Relaxed structures: Zr2Si2SeS

In Zr2Si2SeS, a fraction x of the Zr atoms was replaced by Hf. Every composition used one cell of 12 atoms with 4 of these sites, and the atoms and the lattice relaxed.

Zr2Si2SeS (P4mm), relaxed in PBEsol:
{"group": "P4mm", "cell": {"a": 3.538, "c": 8.309}, "sites": [["S", "1a", 0, 0, 0.3721], ["Se", "1b", 0.5, 0.5, 0.617], ["Si", "2c", 0, 0.5, 0.0023], ["Zr", "1a", 0, 0, 0.7426], ["Zr", "1b", 0.5, 0.5, 0.2637]]}

Hf2Si2SeS (P4mm), relaxed in PBEsol (doubtful):
{"group": "P4mm", "cell": {"a": 3.519, "c": 8.215}, "sites": [["Hf", "1a", 0, 0, 0.7437], ["Hf", "1b", 0.5, 0.5, 0.2627], ["S", "1a", 0, 0, 0.3736], ["Se", "1b", 0.5, 0.5, 0.6156], ["Si", "2c", 0, 0.5, 0.0022]]}
